Relaxed structures: In4N2PAs

One point defect at a time was put into In4N2PAs: N vacancy (site 2 of 2); N-on-P antisite. The perfect cell has 32 atoms. Its lattice was held, and the atoms relaxed.

In4N2PAs (P3m1), relaxed in LDA (CP2K):
{"group": "P3m1", "cell": {"a": 3.826, "c": 12.761}, "sites": [["As", "1c", "2/3", "1/3", 0.5836], ["In", "1b", "1/3", "2/3", 0.0005], ["In", "1b", "1/3", "2/3", 0.4883], ["In", "1c", "2/3", "1/3", 0.2104], ["In", "1c", "2/3", "1/3", 0.7913], ["N", "1b", "1/3", "2/3", 0.8317], ["N", "1c", "2/3", "1/3", 0.0409], ["P", "1b", "1/3", "2/3", 0.2933]]}

A neutral N vacancy (site 2 of 2) in In4N2PAs (P3m1), 32-atom cell, relaxed in r2SCAN (our DFT code):
{"group": "P3m1", "cell": {"a": 7.751, "c": 12.821}, "sites": [["As", "1c", "2/3", "1/3", 0.586], ["As", "3d", 0.1691, 0.3382, 0.582], ["In", "1a", 0, 0, 0.0033], ["In", "1a", 0, 0, 0.4917], ["In", "1c", "2/3", "1/3", 0.1688], ["In", "1c", "2/3", "1/3", 0.7936], ["In", "3d", 0.017, 0.5085, 0.005], ["In", "3d", 0.1656, 0.3312, 0.7922], ["In", "3d", 0.1685, 0.3371, 0.2163], ["In", "3d", 0.5026, 0.0053, 0.4849], ["N", "1a", 0, 0, 0.8336], ["N", "3d", 0.1661, 0.3322, 0.045], ["N", "3d", 0.5, 0.0001, 0.836], ["P", "1a", 0, 0, 0.2952], ["P", "3d", 0.5104, 0.0207, 0.2876]]}

A neutral N vacancy (site 2 of 2) in In4N2PAs (P3m1), 32-atom cell, relaxed in PBEsol (our DFT code):
{"group": "P3m1", "cell": {"a": 7.704, "c": 12.818}, "sites": [["As", "1c", "2/3", "1/3", 0.5871], ["As", "3d", 0.17, 0.34, 0.5827], ["In", "1a", 0, 0, 0.0039], ["In", "1a", 0, 0, 0.4917], ["In", "1c", "2/3", "1/3", 0.1637], ["In", "1c", "2/3", "1/3", 0.7951], ["In", "3d", 0.0163, 0.5081, 0.0057], ["In", "3d", 0.1657, 0.3314, 0.7931], ["In", "3d", 0.1688, 0.3375, 0.2164], ["In", "3d", 0.5032, 0.0064, 0.4828], ["N", "1a", 0, 0, 0.8339], ["N", "3d", 0, 0.5, 0.8365], ["N", "3d", 0.1658, 0.3317, 0.0455], ["P", "1a", 0, 0, 0.2963], ["P", "3d", 0.5125, 0.0249, 0.2865]]}

A neutral N vacancy (site 2 of 2) in In4N2PAs (P3m1), 32-atom cell, relaxed in LDA (CP2K):
{"group": "P3m1", "cell": {"a": 7.653, "c": 12.761}, "sites": [["As", "1c", "2/3", "1/3", 0.5872], ["As", "3d", 0.1704, 0.3407, 0.5825], ["In", "1a", 0, 0, 0.0039], ["In", "1a", 0, 0, 0.4924], ["In", "1c", "2/3", "1/3", 0.1615], ["In", "1c", "2/3", "1/3", 0.7948], ["In", "3d", 0.0153, 0.5077, 0.0059], ["In", "3d", 0.1658, 0.3316, 0.7924], ["In", "3d", 0.1688, 0.3375, 0.2171], ["In", "3d", 0.5035, 0.007, 0.4826], ["N", "1a", 0, 0, 0.8337], ["N", "3d", 0.0002, 0.5001, 0.8364], ["N", "3d", 0.1658, 0.3315, 0.0462], ["P", "1a", 0, 0, 0.2972], ["P", "3d", 0.5131, 0.0263, 0.2864]]}

A neutral N-on-P antisite in In4N2PAs (P3m1), 32-atom cell, relaxed in r2SCAN (our DFT code):
{"group": "P3m1", "cell": {"a": 7.751, "c": 12.821}, "sites": [["As", "1c", "2/3", "1/3", 0.587], ["As", "3d", 0.1559, 0.3119, 0.575], ["In", "1a", 0, 0, 0.0002], ["In", "1a", 0, 0, 0.4515], ["In", "1c", "2/3", "1/3", 0.2122], ["In", "1c", "2/3", "1/3", 0.7952], ["In", "3d", 0.0012, 0.5006, 0.4926], ["In", "3d", 0.0032, 0.5016, 0.0037], ["In", "3d", 0.1545, 0.309, 0.2188], ["In", "3d", 0.166, 0.3321, 0.7883], ["N", "1a", 0, 0, 0.2793], ["N", "1a", 0, 0, 0.8316], ["N", "1c", "2/3", "1/3", 0.0413], ["N", "3d", 0.0033, 0.5016, 0.8332], ["N", "3d", 0.1644, 0.3288, 0.0477], ["P", "3d", 0.0009, 0.5004, 0.2946]]}

A neutral N-on-P antisite in In4N2PAs (P3m1), 32-atom cell, relaxed in PBEsol (our DFT code):
{"group": "P3m1", "cell": {"a": 7.704, "c": 12.818}, "sites": [["As", "1c", "2/3", "1/3", 0.587], ["As", "3d", 0.1533, 0.3066, 0.5757], ["In", "1a", 0, 0, 0.0005], ["In", "1a", 0, 0, 0.4475], ["In", "1c", "2/3", "1/3", 0.2126], ["In", "1c", "2/3", "1/3", 0.7946], ["In", "3d", 0.0028, 0.5014, 0.0038], ["In", "3d", 0.0034, 0.5017, 0.4929], ["In", "3d", 0.1552, 0.3104, 0.218], ["In", "3d", 0.166, 0.3321, 0.789], ["N", "1a", 0, 0, 0.2771], ["N", "1a", 0, 0, 0.832], ["N", "1c", "2/3", "1/3", 0.0419], ["N", "3d", 0.0031, 0.5015, 0.8332], ["N", "3d", 0.1647, 0.3294, 0.0474], ["P", "3d", 0.0012, 0.5006, 0.2955]]}

A neutral N-on-P antisite in In4N2PAs (P3m1), 32-atom cell, relaxed in LDA (CP2K):
{"group": "P3m1", "cell": {"a": 7.653, "c": 12.761}, "sites": [["As", "1c", "2/3", "1/3", 0.5866], ["As", "3d", 0.1533, 0.3065, 0.5758], ["In", "1a", 0, 0, 0.0005], ["In", "1a", 0, 0, 0.448], ["In", "1c", "2/3", "1/3", 0.2131], ["In", "1c", "2/3", "1/3", 0.7937], ["In", "3d", 0.0027, 0.5013, 0.0036], ["In", "3d", 0.0037, 0.5018, 0.4929], ["In", "3d", 0.1554, 0.3107, 0.2183], ["In", "3d", 0.1661, 0.3321, 0.7883], ["N", "1a", 0, 0, 0.2777], ["N", "1a", 0, 0, 0.8317], ["N", "1c", "2/3", "1/3", 0.0423], ["N", "3d", 0.0029, 0.5015, 0.8328], ["N", "3d", 0.1648, 0.3295, 0.0477], ["P", "3d", 0.0012, 0.5006, 0.296]]}
